ZrAgSn (Pnma)

ZrAgSn was modelled from ZrCuSn (Pnma) by replacing Cu by Ag.

How was it computed?
The geometry is from PBEsol (VASP, 500 eV cutoff) under symmetry constraints. Values from the machine-learned potential PET-OMAD-S and r2SCAN (VASP) follow a separate relaxation.

Computing times, on virtual CPUs of a shared Intel Xeon server
Method | k-points | One run
PBEsol (VASP) | 5×7×4 | 2.5 min on 4 CPUs
r2SCAN (VASP) | 5×7×4 | 3.8 min on 16 CPUs
PET-OMAD-S | n/a | under 1 s on 1 CPU
One run is the wall time to compute the 12-atom cell from scratch, at fixed geometry with those k-points, plus any analysis of its bands, orbitals and charges, which differs between methods.

The density of states is a broadened average over interpolated bands, and can be 20% or more from the value at the Fermi level itself.

Where are the atoms?
The crystal is orthorhombic (Pnma). Its primitive cell in fractional coordinates:
a, b, c = 6.543, 4.575, 8.078 Å; α, β, γ = 90°, 90°, 90°
Ag 0.8037 0.25 0.419
Ag 0.1963 0.75 0.581
Ag 0.6963 0.75 0.919
Ag 0.3037 0.25 0.081
Zr 0.493 0.25 0.7269
Zr 0.507 0.75 0.2731
Zr 0.007 0.75 0.2269
Zr 0.993 0.25 0.7731
Sn 0.7462 0.25 0.0884
Sn 0.2538 0.75 0.9116
Sn 0.7538 0.75 0.5884
Sn 0.2462 0.25 0.4116

What does the calculation predict?
Method | Formation energy (eV/atom) | Volume per atom (Å³) | Bulk modulus (GPa) | Density of states within 0.4 eV of E_F (states/eV per atom)
PBEsol | −0.365 | 20.15 | n/a | 0.42
PET-OMAD-S | −0.361 | 20.13 | 107 | n/a
r2SCAN | n/a | 20.80 | n/a | 0.40

It has no band gap in PBEsol, and the states at the Fermi level are mainly Zr d.

What is known of its stability?
At 0 K, PET-OMAD-S finds no imaginary vibration in a supercell of 48 atoms.